Crystal record: Li3Ga3SSe5 (Cm)

Li3Ga3SSe5 was modelled from In3Ga3SSe5 (Cm; itself made from InSe by substitution) by replacing In by Li.

Our DFT code relaxed the cell in r2SCAN+D3(BJ), with our DFT code's soft PAW datasets, plane waves to 500 eV, Gaussian smearing of 0.1 eV. A copy was also relaxed with rVV10 (our DFT code).

Computing times, on virtual CPUs of a shared AMD EPYC server
Method | k-points | One run
r2SCAN+D3(BJ) (our DFT code) | 8×8×8 | 3.2 min on 2 CPUs
r2SCAN+D3(BJ) (VASP) | 8×8×8 | not given
rVV10 (our DFT code) | 8×8×8 | 3.4 min on 2 CPUs
r2SCAN (our DFT code) | 8×8×8 | 2.9 min on 2 CPUs
HSE06+D3(BJ) (our DFT code) | 5×5×5 | 64 s on 6 CPUs
HISS (our DFT code) | 5×5×5 | 76 s on 6 CPUs
One run is the wall time to compute the 12-atom cell from scratch, at fixed geometry with those k-points, plus any analysis of its bands, orbitals and charges, which differs between methods.

An atom moved by 1.9 Å as the cell relaxed, so its bonds may not be those that it was built with. A machine-learned potential finds that this structure, once disturbed, distorts and gains at least 67 meV per atom. The formation energy's elemental references include the S8 molecule. The density of states is a broadened average over interpolated bands, and can be 20% or more from the value at the Fermi level itself.

The crystal is monoclinic (Cm). Its primitive cell in extended XYZ format, in Å:
12
Lattice="0.8555 -3.619 0 6.4368 3.4321 -0.2063 0.6078 2.0543 10.0623" pbc="T T T"
S 4.567 -0.831 2.052
Ga 5.884 1.391 9.88
Ga 0.404 0.095 0.467
Ga 3.14 0.742 3.017
Se 0.823 0.195 2.831
Se 7.5 1.773 6.185
Se 4.117 0.973 5.157
Se 2.343 0.554 9.408
Se 4.572 2.991 8.729
Li 6.505 1.538 3.922
Li 5.351 3.176 6.311
Li 2.211 0.523 6.791

Property | Method and value
Formation energy (eV/atom) | r2SCAN+D3(BJ) gives −0.785, rVV10 gives −0.684
Volume per atom (Å³) | r2SCAN+D3(BJ) gives 22.06, rVV10 gives 23.08
Density of states within 0.4 eV of E_F (states/eV per atom) | r2SCAN+D3(BJ) gives 0.44, rVV10 gives 0.48

It has no band gap in r2SCAN+D3(BJ), and the states at the Fermi level are mainly Se p.